Relaxed structures from a DFT study of interstitial Ag in MgO (Fm-3m)

They can include metastable forms and reference structures, such as a clean host or a free molecule. Learned potentials proposed many of the starting structures, and made any amorphous part.

A periodic cell (AgMg80O80, charge -1), relaxed in r2SCAN:
161
Lattice="-4.204 8.408 8.408 -8.408 8.408 -4.204 -4.204 -8.408 8.408" pbc="T T T"
O -4.207 4.204 -2.091
Mg -8.428 6.305 -2.093
O -6.317 6.304 -2.094
O -8.409 8.384 -2.109
O -4.192 2.113 -0.005
Mg -2.099 2.089 -0.015
O -10.511 4.207 0.009
Mg -8.414 4.203 0
O -6.326 4.208 -0.017
Mg -4.212 4.199 -0.018
Mg -10.509 6.304 0.007
O -8.415 6.3 -0.001
Mg -6.318 6.299 -0.017
O -10.509 8.389 0.002
Mg -8.406 8.383 -0.007
O -2.087 2.033 2.031
O -4.268 4.215 2.026
O -4.183 0.004 2.11
Mg -2.102 -0.014 2.087
Mg -6.239 0.067 2.096
O -10.508 2.121 2.102
Mg -8.401 2.125 2.103
O -6.3 2.127 2.102
Mg -4.18 2.118 2.108
Mg -10.502 4.206 2.102
O -8.405 4.209 2.095
Mg -6.313 4.205 2.081
O -10.501 6.302 2.105
Mg -8.407 6.305 2.095
O -6.329 6.309 2.076
Mg -10.511 8.385 2.108
O -8.408 8.39 2.101
Mg -6.302 8.397 2.099
O -10.554 10.416 2.14
Mg -8.393 10.46 2.123
Mg -10.773 12.349 2.358
O -2.356 3.946 3.952
O -4.179 -2.1 4.23
O -6.315 -0.009 4.215
Mg -4.206 -0.012 4.206
O -4.27 2.031 4.214
Mg -10.506 2.111 4.209
O -8.399 2.129 4.214
Mg -6.313 2.098 4.2
Mg -2.117 2.052 4.183
Mg -12.601 4.198 4.189
O -10.485 4.201 4.181
Mg -8.392 4.208 4.192
O -6.316 4.206 4.191
Mg -4.249 4.185 4.179
O -12.601 6.305 4.194
Mg -10.489 6.305 4.198
O -8.391 6.301 4.184
Mg -6.324 6.314 4.192
O -4.294 6.344 4.156
O -10.511 8.382 4.209
Mg -8.409 8.395 4.22
O -6.329 8.415 4.196
Mg -6.245 -2.113 4.273
O -10.503 0.068 4.27
Mg -8.421 0.062 4.266
Mg -10.505 10.443 4.27
O -8.422 10.443 4.274
O -10.557 12.572 4.293
Mg -12.618 2.038 6.242
O -12.563 4.167 6.221
Mg -10.439 4.213 6.248
O -10.433 6.292 6.243
O -12.618 8.476 6.24
Mg -6.298 -4.21 6.325
O -4.183 -4.2 6.324
Mg -8.41 -2.101 6.32
O -6.293 -2.1 6.332
Mg -4.19 -2.108 6.322
Mg -10.513 0.003 6.313
O -8.404 0.009 6.329
Mg -6.312 -0.007 6.309
O -4.214 -0.027 6.315
Mg -4.271 2.038 6.295
O -10.499 2.109 6.317
Mg -8.407 2.106 6.312
O -6.331 2.089 6.309
O -8.38 4.199 6.293
Mg -6.323 4.201 6.304
O -4.297 4.164 6.339
Mg -12.587 6.324 6.264
Mg -8.388 6.311 6.3
O -6.317 6.305 6.302
Mg -4.255 6.325 6.317
Mg -10.513 8.388 6.327
O -8.403 8.396 6.32
Mg -6.324 8.421 6.304
Mg -12.614 10.52 6.304
O -10.516 10.503 6.327
Mg -8.41 10.497 6.322
O -12.637 12.609 6.33
Mg -10.521 12.604 6.324
Mg -12.354 3.947 8.16
O -12.353 6.559 8.159
O -4.195 -6.31 8.387
O -6.302 -4.204 8.398
O -8.421 -2.1 8.38
Mg -6.304 -2.101 8.391
O -10.5 -0.029 8.4
Mg -8.402 -0.008 8.405
O -6.309 0.01 8.386
Mg -4.202 0.003 8.402
O -12.57 2.008 8.371
Mg -10.446 2.037 8.422
O -8.384 2.089 8.406
Mg -6.308 2.107 8.401
O -4.216 2.109 8.401
O -10.419 4.164 8.376
Mg -8.391 4.201 8.41
O -6.334 4.2 8.422
Mg -10.46 6.325 8.397
O -8.397 6.304 8.413
Mg -6.326 6.311 8.415
Mg -8.391 8.42 8.412
O -6.311 8.397 8.396
Mg -4.201 8.391 8.383
Mg -12.59 8.455 8.392
O -10.438 8.475 8.421
O -12.614 10.527 8.409
Mg -10.495 10.523 8.409
Mg -4.274 4.214 8.467
O -4.282 6.294 8.473
Ag -13.663 5.254 9.462
Mg -8.465 -2.115 10.44
O -6.337 -2.067 10.421
Mg -6.293 0.058 10.45
Mg -6.317 -4.226 10.465
O -8.398 -0.012 10.498
O -10.443 2.032 10.504
Mg -8.402 2.094 10.514
O -6.315 2.126 10.499
Mg -10.463 4.186 10.535
O -8.397 4.202 10.521
Mg -6.321 4.208 10.524
Mg -8.388 6.311 10.523
O -6.322 6.3 10.53
Mg -14.735 8.458 10.526
O -12.574 8.501 10.55
O -10.418 6.345 10.557
O -12.354 3.945 10.765
O -14.976 6.566 10.758
Mg -12.352 6.565 10.761
Mg -6.563 -1.845 12.358
Mg -8.476 0.065 12.618
O -6.345 0.091 12.572
Mg -10.533 2.123 12.61
O -8.413 2.125 12.613
Mg -6.311 2.124 12.61
Mg -8.399 4.204 12.633
Mg -12.601 4.185 12.658
O -10.445 4.218 12.689
Mg -14.738 6.322 12.651
O -12.577 6.345 12.698
O -8.481 0.07 14.699
O -10.522 2.113 14.721
Mg -8.423 2.115 14.714

A periodic cell (AgMg80O80, atomic moments summing to 0.7 μB), relaxed in r2SCAN:
161
Lattice="-4.204 8.408 8.408 -8.408 8.408 -4.204 -4.204 -8.408 8.408" pbc="T T T"
O -4.207 4.204 -2.094
Mg -8.426 6.306 -2.094
O -6.316 6.304 -2.096
O -8.411 8.39 -2.109
O -4.196 2.109 -0.004
Mg -2.102 2.094 -0.014
O -10.511 4.206 0.008
Mg -8.413 4.205 0
O -6.319 4.208 -0.013
Mg -4.211 4.198 -0.016
Mg -10.509 6.303 0.006
O -8.415 6.302 -0.001
Mg -6.321 6.301 -0.015
O -10.509 8.393 0.002
Mg -8.407 8.383 -0.006
O -4.25 4.213 2.045
O -4.187 0.007 2.107
Mg -2.105 -0.013 2.091
Mg -6.239 0.067 2.098
O -10.51 2.117 2.101
Mg -8.403 2.125 2.103
O -6.3 2.122 2.1
Mg -4.186 2.114 2.101
O -2.09 2.052 2.05
Mg -10.503 4.207 2.103
O -8.406 4.206 2.096
Mg -6.314 4.204 2.083
O -10.502 6.304 2.105
Mg -8.407 6.303 2.096
O -6.324 6.308 2.082
Mg -10.511 8.385 2.107
O -8.409 8.393 2.101
Mg -6.306 8.398 2.1
O -10.543 10.429 2.13
Mg -8.39 10.461 2.124
Mg -10.781 12.344 2.364
O -2.31 3.993 3.996
O -4.184 -2.101 4.225
O -6.314 -0.008 4.211
Mg -4.203 -0.01 4.205
Mg -10.507 2.11 4.205
O -8.402 2.124 4.213
Mg -6.312 2.1 4.199
O -4.252 2.051 4.209
Mg -2.119 2.054 4.181
Mg -12.602 4.198 4.187
O -10.49 4.202 4.187
Mg -8.393 4.208 4.19
O -6.313 4.204 4.193
Mg -4.248 4.184 4.177
O -12.603 6.305 4.197
Mg -10.492 6.305 4.198
O -8.396 6.302 4.191
Mg -6.325 6.312 4.194
O -4.283 6.335 4.167
Mg -12.608 8.408 4.199
O -10.509 8.388 4.21
Mg -8.407 8.396 4.216
O -6.324 8.415 4.199
Mg -6.243 -2.112 4.273
O -10.507 0.049 4.251
Mg -8.418 0.064 4.267
Mg -10.506 10.443 4.269
O -8.419 10.461 4.254
O -10.548 12.582 4.28
Mg -12.616 2.038 6.242
O -12.573 4.175 6.233
Mg -10.438 4.211 6.246
Mg -6.3 -4.21 6.322
O -4.19 -4.201 6.319
Mg -8.41 -2.103 6.321
O -6.295 -2.101 6.328
Mg -4.189 -2.107 6.321
Mg -10.515 0 6.312
O -8.408 0.007 6.324
Mg -6.314 -0.007 6.31
O -4.214 -0.022 6.312
Mg -4.271 2.037 6.296
O -10.502 2.107 6.315
Mg -8.404 2.106 6.313
O -6.326 2.092 6.307
O -8.385 4.2 6.295
Mg -6.324 4.204 6.304
O -4.286 4.173 6.33
Mg -12.585 6.326 6.265
O -10.454 6.296 6.262
Mg -8.392 6.311 6.3
O -6.316 6.307 6.302
Mg -4.255 6.328 6.32
Mg -10.508 8.394 6.321
O -8.405 8.401 6.315
Mg -6.322 8.419 6.306
O -12.616 8.458 6.258
Mg -12.614 10.52 6.307
O -10.515 10.502 6.323
Mg -8.408 10.5 6.32
O -12.632 12.611 6.325
Mg -10.52 12.605 6.324
Mg -12.345 3.94 8.152
O -12.399 6.514 8.205
O -4.199 -6.312 8.392
O -6.302 -4.203 8.4
O -8.419 -2.101 8.384
Mg -6.304 -2.101 8.391
O -10.501 -0.022 8.402
Mg -8.402 -0.008 8.403
O -6.306 0.01 8.39
O -12.58 2.021 8.38
Mg -10.446 2.037 8.419
O -8.389 2.091 8.409
Mg -6.311 2.109 8.401
O -4.212 2.108 8.402
O -10.429 4.173 8.383
Mg -8.39 4.203 8.409
O -6.33 4.203 8.42
Mg -10.461 6.327 8.394
O -8.4 6.306 8.412
Mg -6.324 6.313 8.414
Mg -8.393 8.418 8.409
O -6.309 8.403 8.4
Mg -4.206 8.396 8.391
Mg -12.589 8.455 8.389
O -10.458 8.457 8.418
O -12.613 10.524 8.409
Mg -10.499 10.522 8.406
Mg -4.275 4.213 8.469
O -4.262 6.297 8.454
Ag -13.665 5.254 9.464
Mg -8.469 -2.111 10.44
O -6.33 -2.074 10.433
Mg -6.296 0.061 10.448
Mg -6.32 -4.227 10.464
O -8.4 -0.007 10.502
O -10.46 2.05 10.507
Mg -8.401 2.1 10.515
O -6.312 2.122 10.5
Mg -10.464 4.183 10.536
O -8.4 4.205 10.519
Mg -6.32 4.208 10.526
O -10.43 6.337 10.547
Mg -8.388 6.312 10.521
O -6.318 6.301 10.523
Mg -14.737 8.457 10.528
O -12.583 8.488 10.54
O -12.4 3.992 10.718
O -14.931 6.519 10.714
Mg -12.345 6.571 10.769
Mg -6.571 -1.837 12.35
Mg -8.476 0.065 12.616
O -6.336 0.08 12.581
Mg -10.526 2.116 12.616
O -8.414 2.121 12.614
Mg -6.31 2.125 12.61
Mg -8.399 4.204 12.63
Mg -12.598 4.183 12.657
O -10.463 4.213 12.668
Mg -14.741 6.325 12.652
O -12.586 6.336 12.686
O -8.462 0.051 14.702
O -10.519 2.109 14.719
Mg -8.42 2.115 14.717

A periodic cell (AgMg80O80, charge +2, atomic moments summing to 0.9 μB), relaxed in r2SCAN:
161
Lattice="-4.204 8.408 8.408 -8.408 8.408 -4.204 -4.204 -8.408 8.408" pbc="T T T"
Mg -8.421 6.309 -2.105
O -6.302 6.297 -2.146
O -8.404 8.404 -2.111
O -4.2 2.122 0
Mg -2.1 2.117 0.001
O -10.497 4.21 -0.006
Mg -8.402 4.218 -0.01
O -6.293 4.218 -0.014
Mg -4.199 4.213 -0.004
Mg -10.496 6.293 -0.001
O -8.397 6.296 -0.015
Mg -6.302 6.302 -0.009
O -10.502 8.376 -0.006
Mg -8.396 8.372 -0.01
Mg -10.49 10.424 -0.015
O -10.526 12.592 0.144
O -4.147 0.044 2.107
Mg -2.081 0.001 2.097
Mg -6.135 0.179 2.098
Mg -4.161 2.149 2.106
O -2.088 2.127 2.126
O -10.52 2.157 2.103
Mg -8.402 2.19 2.099
O -6.267 2.167 2.105
Mg -10.513 4.218 2.106
O -8.406 4.225 2.099
Mg -6.306 4.229 2.095
O -4.179 4.219 2.124
O -10.511 6.286 2.108
Mg -8.404 6.293 2.1
O -6.302 6.299 2.096
Mg -10.515 8.322 2.107
O -8.397 8.354 2.103
Mg -6.283 8.375 2.101
O -10.531 10.317 2.107
Mg -8.369 10.36 2.104
Mg -11.017 12.096 2.128
O -10.527 12.594 4.067
Mg -6.22 -2.12 4.227
O -4.174 -2.107 4.212
O -10.516 0.048 4.211
O -6.312 -0.001 4.17
Mg -4.182 -0.023 4.204
Mg -8.43 0.094 4.228
Mg -10.521 2.139 4.215
O -8.415 2.138 4.213
Mg -6.327 2.127 4.205
O -4.2 2.102 4.238
Mg -12.615 4.21 4.214
O -10.519 4.216 4.221
Mg -8.42 4.219 4.207
O -6.333 4.211 4.199
Mg -4.283 4.221 4.19
Mg -10.514 6.293 4.217
O -8.42 6.301 4.213
Mg -6.333 6.312 4.199
O -4.242 6.311 4.196
O -10.521 8.368 4.224
Mg -8.406 8.375 4.217
O -6.314 8.401 4.206
Mg -10.501 10.413 4.232
O -8.413 10.465 4.214
Mg -6.297 -4.207 6.313
O -4.207 -4.195 6.313
Mg -8.418 -2.111 6.303
O -6.328 -2.116 6.288
Mg -4.201 -2.125 6.317
O -4.242 -0.063 6.305
Mg -10.518 0.012 6.309
O -8.42 -0.023 6.286
Mg -6.348 -0.045 6.304
Mg -4.374 1.925 6.307
Mg -12.604 2.088 6.303
O -10.513 2.107 6.316
Mg -8.428 2.104 6.315
O -6.362 2.06 6.303
O -12.615 4.214 6.349
Mg -10.492 4.203 6.309
O -8.42 4.207 6.311
Mg -6.381 4.199 6.306
O -4.385 4.181 6.31
Mg -12.608 6.305 6.312
O -10.522 6.306 6.337
Mg -8.409 6.312 6.309
O -6.347 6.322 6.308
Mg -4.343 6.348 6.304
O -12.609 8.401 6.325
Mg -10.508 8.398 6.324
O -8.422 8.411 6.318
Mg -6.331 8.437 6.307
Mg -12.613 10.52 6.293
O -10.512 10.518 6.291
Mg -8.406 10.5 6.312
O -12.599 12.614 6.279
Mg -10.512 12.615 6.3
Mg -4.228 -8.376 8.401
O -4.211 -6.282 8.421
O -6.309 -4.195 8.415
O -8.404 -2.109 8.402
Mg -6.31 -2.11 8.413
O -4.215 -2.114 8.424
O -10.502 -0.023 8.397
Mg -8.409 -0.014 8.408
O -6.308 -0.018 8.409
Mg -4.213 -0.037 8.421
O -12.604 2.054 8.401
Mg -10.482 2.067 8.417
O -8.404 2.084 8.405
Mg -6.331 2.087 8.414
O -4.206 2.09 8.376
Mg -12.508 4.101 8.377
O -10.468 4.2 8.406
Mg -8.39 4.195 8.406
O -6.33 4.195 8.412
Mg -4.291 4.215 8.431
Mg -10.428 6.3 8.395
O -8.385 6.317 8.407
Mg -6.323 6.318 8.412
O -4.243 6.31 8.41
O -10.504 8.425 8.44
Mg -8.382 8.426 8.403
O -6.309 8.428 8.412
Mg -12.617 8.501 8.39
Mg -10.499 10.549 8.397
O -12.599 10.55 8.391
O -12.591 6.33 8.552
Mg -6.295 -4.195 10.512
Mg -8.419 -2.099 10.502
O -6.293 -2.107 10.549
O -8.39 -0.02 10.513
Mg -6.306 0.014 10.503
O -10.453 2.037 10.509
Mg -8.382 2.075 10.511
O -6.291 2.102 10.499
O -12.301 3.884 10.511
Mg -10.37 4.164 10.513
O -8.366 4.19 10.51
Mg -6.304 4.2 10.511
Ag -13.662 5.256 10.467
O -10.327 6.331 10.51
Mg -8.332 6.314 10.512
O -6.292 6.305 10.508
O -15.024 6.627 10.508
Mg -12.103 6.824 10.54
Mg -14.752 8.56 10.509
O -12.589 8.602 10.509
O -12.599 6.324 12.475
Mg -6.402 -1.996 12.578
Mg -8.43 0.027 12.619
O -6.301 0.048 12.602
Mg -10.491 2.08 12.607
O -8.4 2.111 12.612
Mg -6.306 2.136 12.601
Mg -12.529 4.113 12.633
O -10.474 4.203 12.62
Mg -8.379 4.199 12.619
Mg -14.804 6.397 12.631
O -8.464 0.066 14.716
O -10.527 2.123 14.713
Mg -8.43 2.137 14.717
O -12.624 4.211 14.675

A periodic cell (AgMg80O80, charge +1), relaxed in r2SCAN:
161
Lattice="-4.204 8.408 8.408 -8.408 8.408 -4.204 -4.204 -8.408 8.408" pbc="T T T"
Mg -8.414 6.309 -2.102
O -6.314 6.318 -2.098
O -8.409 8.402 -2.108
O -4.209 2.112 -0.015
Mg -2.107 2.113 -0.001
O -10.509 4.206 0.001
Mg -8.41 4.202 -0.008
O -6.308 4.202 -0.016
Mg -4.208 4.206 -0.014
O -8.407 6.291 -0.006
Mg -6.303 6.287 -0.012
Mg -8.404 8.369 -0.015
Ag -9.442 11.551 1.638
Mg -6.29 0.032 2.099
O -4.19 0.027 2.099
Mg -2.103 -0.018 2.077
O -10.511 2.119 2.107
Mg -8.409 2.117 2.096
O -6.315 2.113 2.088
Mg -4.235 2.11 2.071
O -2.109 2.103 2.093
Mg -10.514 4.201 2.104
O -8.409 4.198 2.096
Mg -6.308 4.195 2.089
O -4.208 4.199 2.093
O -10.52 6.273 2.102
Mg -8.406 6.252 2.098
O -6.284 6.268 2.1
Mg -10.556 8.296 2.103
O -8.384 8.265 2.115
O -10.817 10.215 2.145
Mg -7.968 10.068 2.345
Mg -10.938 13.042 2.304
Mg -2.247 1.97 4.082
Mg -6.306 -2.088 4.198
O -4.202 -2.109 4.203
Mg -2.106 -2.118 4.196
O -10.519 0.036 4.216
Mg -8.408 0.029 4.213
O -6.321 0.013 4.202
Mg -4.242 -0.029 4.21
O -2.11 -0.039 4.183
O -12.616 2.116 4.215
Mg -10.509 2.115 4.212
O -8.414 2.112 4.202
Mg -6.331 2.106 4.193
O -4.253 2.099 4.181
O -10.511 4.203 4.207
Mg -8.412 4.198 4.2
O -6.324 4.206 4.196
Mg -4.251 4.21 4.187
O -2.174 4.276 4.183
Mg -10.523 6.286 4.211
O -8.413 6.28 4.215
Mg -6.321 6.295 4.201
O -4.223 6.328 4.218
O -10.516 8.37 4.219
O -6.315 8.417 4.183
Mg -10.554 10.48 4.181
O -8.377 10.477 4.211
O -10.554 12.656 4.198
Mg -8.435 8.318 4.273
Mg -6.312 -4.193 6.311
O -4.206 -4.204 6.316
Mg -8.409 -2.096 6.307
O -6.328 -2.117 6.305
Mg -4.232 -2.121 6.307
O -4.276 -0.064 6.302
Mg -10.509 0.017 6.321
O -8.417 0.006 6.312
Mg -6.332 -0.022 6.305
Mg -12.603 2.1 6.303
O -10.501 2.11 6.307
Mg -8.411 2.102 6.306
O -6.342 2.099 6.305
Mg -4.324 2.066 6.307
O -12.604 4.216 6.301
Mg -10.481 4.207 6.286
O -8.41 4.209 6.305
Mg -6.36 4.215 6.303
O -4.347 4.242 6.316
Mg -12.613 6.342 6.279
O -10.514 6.307 6.313
Mg -8.424 6.304 6.321
O -6.348 6.342 6.303
Mg -4.335 6.442 6.296
O -12.615 8.421 6.293
Mg -10.522 8.414 6.305
O -8.419 8.414 6.312
Mg -6.337 8.443 6.312
Mg -12.625 10.512 6.301
O -10.52 10.52 6.274
Mg -8.421 10.522 6.3
O -12.626 12.619 6.306
Mg -10.519 12.617 6.295
O -8.421 12.615 6.28
Mg -12.475 4.352 8.286
Mg -4.213 -8.381 8.417
O -6.311 -4.203 8.409
Mg -4.208 -4.2 8.409
O -8.409 -2.11 8.405
Mg -6.31 -2.104 8.403
O -4.21 -2.111 8.409
O -10.493 -0.018 8.426
Mg -8.393 -0.008 8.399
O -6.318 -0.004 8.408
Mg -4.224 -0.008 8.394
O -12.543 2.035 8.371
Mg -10.472 2.101 8.396
O -8.4 2.101 8.409
Mg -6.327 2.095 8.413
O -4.25 2.109 8.42
O -10.469 4.22 8.393
Mg -8.399 4.213 8.407
O -6.334 4.214 8.415
O -8.402 6.323 8.407
Mg -6.326 6.319 8.411
O -4.213 6.318 8.388
O -12.604 6.361 8.387
Mg -10.478 6.354 8.417
Mg -12.611 8.441 8.394
O -10.51 8.436 8.397
Mg -8.412 8.424 8.406
O -6.31 8.42 8.404
Mg -14.707 10.522 8.409
O -12.613 10.522 8.397
Mg -10.516 10.522 8.39
Mg -4.294 4.199 8.467
Mg -6.312 -4.194 10.503
Mg -8.381 -2.13 10.505
O -6.301 -2.097 10.506
Mg -10.379 -0.133 10.495
O -8.372 -0.025 10.512
Mg -6.297 0.004 10.502
O -10.37 2.077 10.524
Mg -8.358 2.098 10.514
O -6.307 2.107 10.513
O -8.382 4.217 10.513
Mg -6.317 4.211 10.52
Mg -10.401 4.251 10.517
Mg -8.393 6.336 10.512
O -6.303 6.307 10.501
Mg -12.576 6.432 10.514
O -10.447 6.385 10.508
O -14.75 6.454 10.521
Mg -14.723 8.471 10.512
O -12.611 8.453 10.505
O -12.315 4.519 10.561
Mg -6.309 -2.053 12.596
Mg -8.395 0.018 12.61
O -6.305 0.022 12.608
O -8.383 2.108 12.628
Mg -12.583 4.248 12.593
O -10.475 4.206 12.631
Mg -8.39 4.215 12.624
O -12.624 6.354 12.629
Mg -10.421 2.128 12.683
Mg -14.708 6.401 12.674
O -8.439 0.048 14.715
O -10.513 2.115 14.724
Mg -8.4 2.123 14.734

A periodic cell (AgMg39O39, charge +3), relaxed in HSE06:
79
Lattice="-6.306 4.204 6.306 -6.306 -6.306 4.204 6.306 4.204 6.306" pbc="T T T"
Mg -2.019 -0.119 2.042
O -2.1 -2.131 2.087
O 0.031 -0.008 2.082
Mg -4.75 -0.527 4.032
Mg -4.211 -4.256 4.19
O -4.236 -2.28 4.191
Mg -2.073 -2.222 4.197
O -1.812 -0.273 4.191
Mg 0.139 -0.024 4.191
Ag -3.153 1.051 4.188
O 0.197 2.127 4.189
Mg 2.168 2.11 4.196
Mg -1.559 2.625 4.342
O -4.079 0.129 5.865
O -2.057 2.137 6.206
Mg -6.209 -4.256 6.315
O -4.18 -4.224 6.289
Mg -4.157 -2.187 6.264
O -6.307 -2.104 6.291
O -2.103 -2.115 6.288
Mg -1.978 -0.068 6.336
Mg -6.404 0.048 6.266
O 0.042 0.016 6.303
O -6.338 2.106 6.293
Mg 0.095 2.093 6.348
O 2.125 2.119 6.309
Mg -4.288 2.217 6.335
Mg 2.108 4.192 6.313
O -8.535 -4.337 6.714
O -4.15 -2.014 8.34
O -6.222 0.046 8.336
Mg -0.097 4.211 8.334
Mg -2.106 -2.099 8.377
O -8.379 -1.928 8.389
Mg -6.127 -1.933 8.361
Mg -8.403 0.048 8.391
O -2.118 0.024 8.361
Mg 0.002 -0.005 8.396
Mg 2.12 2.018 8.36
Mg -6.289 2.103 8.4
O -4.181 2.087 8.361
Mg -2.11 2.111 8.369
O -0.013 2.102 8.431
Mg -4.191 4.204 8.394
O -2.127 4.184 8.374
Mg -4.168 0.049 8.468
O 2.055 4.166 8.476
Mg -2.14 -0.052 10.419
O -10.514 -2.077 10.493
O -6.296 -2.104 10.455
O -2.128 -2.089 10.525
Mg -0.02 -2.106 10.486
Mg -8.429 -2.022 10.527
O -8.389 -0.011 10.492
Mg -6.31 0.003 10.49
O -4.19 -0.026 10.525
Mg -0.18 1.931 10.526
O -2.157 2.012 10.545
O -6.259 2.063 10.491
Mg -4.202 2.097 10.509
O -4.173 4.185 10.49
Mg -2.169 4.194 10.487
O -0.199 4.176 10.495
O -2.134 6.323 10.498
Mg -0.141 6.327 10.491
O 1.81 6.576 10.491
O -0.086 -0.049 10.551
Mg -8.418 -0.005 12.598
O -6.35 -0.019 12.583
Mg -4.33 0.065 12.55
Mg -6.307 2.101 12.596
O -4.206 2.112 12.598
Mg -2.151 2.185 12.622
Mg -4.196 4.206 12.594
O -2.127 4.222 12.598
Mg -2.117 6.303 12.595
O -6.354 2.138 14.7
Mg -4.234 2.219 14.689
O -4.225 4.211 14.7

A periodic cell (AgMg39O39, charge +2, net moment 1 μB), relaxed in HSE06:
79
Lattice="-6.306 4.204 6.306 -6.306 -6.306 4.204 6.306 4.204 6.306" pbc="T T T"
O -2.098 -2.126 2.086
Mg -2.003 -0.095 2.051
O 0.04 -0.009 2.072
Ag -3.155 1.05 4.137
Mg -4.213 -4.253 4.191
O -4.239 -2.273 4.193
Mg -2.066 -2.218 4.196
Mg -4.726 -0.504 4.213
O -1.789 -0.293 4.187
Mg 0.134 -0.031 4.191
O 0.188 2.133 4.189
Mg 2.162 2.109 4.194
Mg -1.583 2.601 4.228
O -4.211 0.002 6.135
O -2.083 2.115 6.154
Mg -6.235 -4.239 6.28
O -4.182 -4.223 6.29
Mg -4.169 -2.172 6.305
O -6.304 -2.101 6.288
O -2.103 -2.123 6.295
Mg -2.017 -0.069 6.309
Mg -6.387 0.035 6.308
O 0.034 0.016 6.301
O -6.346 2.107 6.301
Mg 0.08 2.091 6.328
O 2.122 2.123 6.32
Mg -4.289 2.181 6.307
Mg 2.114 4.2 6.302
O 4.182 4.207 6.325
O -8.399 -4.206 6.452
O -4.155 -2.05 8.378
Mg -2.106 -2.086 8.393
O -8.373 -1.935 8.39
Mg -6.137 -1.943 8.381
Mg -8.405 0.046 8.391
O -6.253 0.039 8.373
Mg -4.168 0.037 8.386
O -2.115 0.027 8.361
Mg -0.013 -0.001 8.39
Mg 2.117 2.043 8.386
Mg -6.286 2.101 8.406
O -4.183 2.095 8.354
Mg -2.116 2.103 8.376
O -0.016 2.107 8.412
Mg -4.193 4.203 8.383
O -2.122 4.181 8.367
Mg -0.074 4.211 8.367
O 2.079 4.187 8.539
O -10.513 -2.083 10.491
O -6.292 -2.111 10.476
Mg -0.014 -2.106 10.476
Mg -8.425 -2.04 10.512
O -8.394 -0.015 10.493
Mg -6.299 -0.002 10.493
O -4.195 -0.03 10.523
Mg -2.14 -0.04 10.493
O -0.057 -0.044 10.515
Mg -0.172 1.938 10.5
O -6.243 2.048 10.494
O -2.154 2.045 10.509
Mg -4.201 2.087 10.489
O -4.175 4.191 10.489
Mg -2.164 4.191 10.49
O -0.19 4.172 10.496
O -2.133 6.317 10.499
Mg -0.136 6.335 10.49
O 1.788 6.598 10.492
Mg -8.415 -0.006 12.594
O -6.345 -0.017 12.583
Mg -4.307 0.082 12.559
Mg -6.31 2.104 12.595
O -4.206 2.123 12.589
Mg -2.135 2.16 12.59
Mg -4.199 4.207 12.6
O -2.128 4.218 12.599
Mg -2.116 6.301 12.602
O -6.37 2.153 14.697
Mg -4.242 2.215 14.689
O -4.222 4.217 14.7

A periodic cell (AgMg39O39, charge +1), relaxed in HSE06:
79
Lattice="-6.306 4.204 6.306 -6.306 -6.306 4.204 6.306 4.204 6.306" pbc="T T T"
Mg -1.954 -0.169 1.91
O -2.104 -2.143 2.073
O 0.024 -0.02 2.063
Ag -3.108 1.119 3.545
Mg -4.23 -4.228 4.188
O -4.242 -2.204 4.201
Mg -2.081 -2.187 4.197
Mg 0.074 -0.036 4.191
O 0.115 2.122 4.195
Mg 2.126 2.088 4.191
O -1.852 -0.271 4.281
Mg -4.573 -0.357 4.387
Mg -1.677 2.509 4.504
Mg -6.291 -4.222 6.271
O -4.209 -4.224 6.294
Mg -4.19 -2.174 6.331
O -6.297 -2.094 6.284
O -2.122 -2.137 6.308
Mg -6.387 0.015 6.328
O -4.236 -0.023 6.286
Mg -2.091 -0.024 6.277
O 0.025 0.01 6.306
O -6.361 2.092 6.313
Mg -4.245 2.12 6.276
O -2.082 2.124 6.327
O 2.116 2.086 6.296
Mg 2.097 4.185 6.276
Mg 0.088 2.074 6.377
O 2.02 4.134 8.341
O -4.186 -2.094 8.391
Mg -2.114 -2.093 8.383
O -8.389 -2.003 8.396
Mg -6.197 -2.001 8.364
Mg -8.428 0.012 8.386
O -6.302 0.01 8.382
Mg -4.189 0.016 8.371
O -2.121 0.009 8.369
Mg -0.021 -0.008 8.385
Mg -6.281 2.075 8.395
O -4.204 2.099 8.362
Mg -2.117 2.099 8.383
O -0.012 2.089 8.413
Mg 2.102 2.068 8.398
Mg -4.212 4.2 8.381
O -2.119 4.205 8.395
Mg -0.042 4.192 8.383
O -4.224 -0.019 10.45
O -10.511 -2.078 10.506
O -6.333 -2.125 10.46
O -2.111 -2.128 10.461
O -8.421 -0.005 10.494
Mg -6.339 -0.014 10.456
Mg -2.12 -0.024 10.455
O -0.015 -0.03 10.475
O -6.257 2.04 10.488
Mg -0.109 1.996 10.488
Mg -4.204 2.109 10.45
O -2.139 2.085 10.469
O -4.198 4.191 10.483
Mg -2.142 4.181 10.485
O -0.115 4.166 10.504
O -2.132 6.292 10.49
Mg -0.109 6.327 10.492
Mg -8.443 -2.026 10.568
O 1.801 6.552 10.598
Mg -4.392 0.138 12.406
O -2.024 0.063 12.473
Mg -8.428 -0.004 12.605
O -6.359 -0.012 12.567
Mg -6.347 2.126 12.592
O -4.22 2.114 12.572
Mg -2.118 2.103 12.578
Mg -4.206 4.19 12.593
O -2.131 4.187 12.592
Mg -2.124 6.266 12.568
O -6.371 2.146 14.681
Mg -4.245 2.167 14.689
O -4.215 4.205 14.695
Mg -6.291 2.091 16.753
